Relaxed structures: GeSi2N4

In GeSi2N4, one N atom in 16 (site 2 of 4) was replaced by C or O. All runs used one cell of 28 atoms, in which the atoms and the lattice relaxed.

C substituting for N (site 2 of 4) in GeSi2N4 (P21/m), 1 in 16, spin-polarized, relaxed in LDA (VASP):
28
Lattice="0 -5.938 0 7.7655 0 -0.0068 3.8767 2.969 6.7044" pbc="T T T"
N 5.314 -5.196 0.277
N 5.335 -2.227 0.265
Si 5.295 -3.709 1.193
Si 5.295 -0.745 1.193
Ge 2.232 -3.71 1.557
Ge 2.232 -0.744 1.557
N 1.296 -2.227 2.032
N 1.307 0.742 2.03
N 3.925 -3.679 2.242
N 6.693 -3.716 2.239
N 3.925 -0.774 2.242
N 6.693 -0.738 2.239
Si 7.483 -2.227 2.73
Si 7.495 0.742 2.737
Si 4.128 -3.674 3.958
Si 4.128 -0.779 3.958
N 7.687 -2.227 4.442
N 7.753 0.742 4.443
N 4.924 -2.227 4.482
C 4.956 0.742 4.461
N 10.306 -3.693 4.643
N 10.306 -0.761 4.643
Ge 9.372 -2.227 5.148
Ge 9.435 0.742 5.137
Si 6.325 -2.227 5.507
Si 6.415 0.742 5.523
N 6.368 -0.75 6.444
N 6.368 2.235 6.444

O substituting for N (site 2 of 4) in GeSi2N4 (P21/m), 1 in 16, relaxed in LDA (VASP):
28
Lattice="0 -5.9405 0 7.7638 0 -0.0531 3.8358 2.9703 6.6767" pbc="T T T"
N 5.285 -5.198 0.245
N 5.278 -2.228 0.246
Si 5.282 -3.714 1.165
Si 5.282 -0.742 1.165
Ge 2.219 -3.71 1.541
Ge 2.219 -0.746 1.541
N 1.299 -2.228 2.044
N 1.3 0.743 2.025
N 3.925 -3.723 2.235
N 6.69 -3.714 2.183
N 3.925 -0.732 2.235
N 6.69 -0.741 2.183
Si 7.475 -2.228 2.681
Si 7.483 0.743 2.66
Si 4.102 -3.648 3.934
Si 4.102 -0.807 3.934
N 4.934 -2.228 4.44
N 7.681 -2.228 4.393
O 4.913 0.743 4.447
N 7.675 0.743 4.379
N 10.316 -3.711 4.603
N 10.316 -0.744 4.603
Ge 9.379 -2.228 5.089
Ge 9.385 0.743 5.086
Si 6.329 -2.228 5.455
Si 6.364 0.743 5.474
N 6.273 -0.735 6.372
N 6.273 2.22 6.372
